Relaxed structures: Sr2ZnReO6

In Sr2ZnReO6, every Zn atom was replaced by Mg, Ni or Cd. Each began in the structure of Sr2ZnReO6, and the atoms and the lattice relaxed within its symmetry.

Sr2MgReO6 (Fm-3m), spin-polarized, unstable to distortion according to a learned potential, relaxed in PBE (VASP):
{"group": "Fm-3m", "cell": {"a": 7.972}, "sites": [["Mg", "4a", 0, 0, 0], ["O", "24e", 0, 0, 0.2573], ["Re", "4b", 0, 0, 0.5], ["Sr", "8c", 0.25, 0.25, 0.25]]}

Sr2MgReO6 (Fm-3m), spin-polarized, unstable to distortion according to a learned potential, relaxed in PBEsol (SIESTA) (doubtful):
{"group": "Fm-3m", "cell": {"a": 7.879}, "sites": [["Mg", "4a", 0, 0, 0], ["O", "24e", 0, 0, 0.2575], ["Re", "4b", 0, 0, 0.5], ["Sr", "8c", 0.25, 0.25, 0.25]]}

Sr2NiReO6 (Fm-3m), spin-polarized, unstable to distortion according to a learned potential, relaxed in PBE (Quantum ESPRESSO) (doubtful):
{"group": "Fm-3m", "cell": {"a": 7.943}, "sites": [["Ni", "4a", 0, 0, 0], ["O", "24e", 0, 0, 0.258], ["Re", "4b", 0, 0, 0.5], ["Sr", "8c", 0.25, 0.25, 0.25]]}

Sr2NiReO6 (Fm-3m), spin-polarized, unstable to distortion according to a learned potential, relaxed in PBEsol (SIESTA) (doubtful):
{"group": "Fm-3m", "cell": {"a": 7.839}, "sites": [["Ni", "4a", 0, 0, 0], ["O", "24e", 0, 0, 0.2565], ["Re", "4b", 0, 0, 0.5], ["Sr", "8c", 0.25, 0.25, 0.25]]}

Sr2CdReO6 (Fm-3m), spin-polarized, unstable to distortion according to a learned potential, relaxed in PBEsol (SIESTA):
{"group": "Fm-3m", "cell": {"a": 8.193}, "sites": [["Cd", "4a", 0, 0, 0], ["O", "24e", 0, 0, 0.2676], ["Re", "4b", 0, 0, 0.5], ["Sr", "8c", 0.25, 0.25, 0.25]]}
